Crystal record: In3GaYN5 (R3m)

This crystal was built from In3GaAlN5 (R3m; itself made from InN by substitution) by replacing Al by Y.

The geometry is from PBE (VASP, 520 eV cutoff) under symmetry constraints. Single-point runs followed with SCAN (VASP). Values from the machine-learned potential PET-OMat-S follow a separate relaxation.

Computing times, on virtual CPUs of a shared server
Method | k-points | One run
PBE (VASP) | 8×8×8 | 4.6 min on 1 CPU
SCAN (VASP) | 8×8×8 | 8.6 min on 2 CPUs
PET-OMat-S | n/a | under 1 s on 1 CPU
One run is the wall time to compute the 10-atom cell from scratch, at fixed geometry with those k-points, plus any analysis of its bands, orbitals and charges, which differs between methods.

{"space_group": "R3m (No. 160, hexagonal axes)", "abc_angstrom": [3.54, 3.54, 43.466], "angles": [90, 90, 120], "sites": [["N", "3a", 0, 0, 0.0516], ["N", "3a", 0, 0, 0.4529], ["N", "3a", 0, 0, 0.8446], ["N", "3a", 0, 0, 0.2492], ["N", "3a", 0, 0, 0.6509], ["Y", "3a", 0, 0, 0.1968], ["Ga", "3a", 0, 0, 0.7996], ["In", "3a", 0, 0, 0.0014], ["In", "3a", 0, 0, 0.4022], ["In", "3a", 0, 0, 0.6007]]}

Y has 4 N at 2.20 to 2.28 Å; In has 4 N at 2.18 to 2.20 Å; Ga has 4 N at 1.95 to 2.13 Å.

Property | PBE | PET-OMat-S | SCAN
Band gap (eV) | 0.19 | n/a | 0.40
Formation energy (eV/atom) | −0.254 | −0.316 | n/a
Volume per atom (Å³) | 15.73 | 15.73 | n/a
Bulk modulus (GPa) | n/a | 120 | n/a

The PBE gap is so narrow that the bands may be crossed or inverted. The tight-binding model GFN1-xTB has no result, as it failed a test of convergence.

At 0 K, PET-OMat-S finds no imaginary vibration in a supercell of 40 atoms.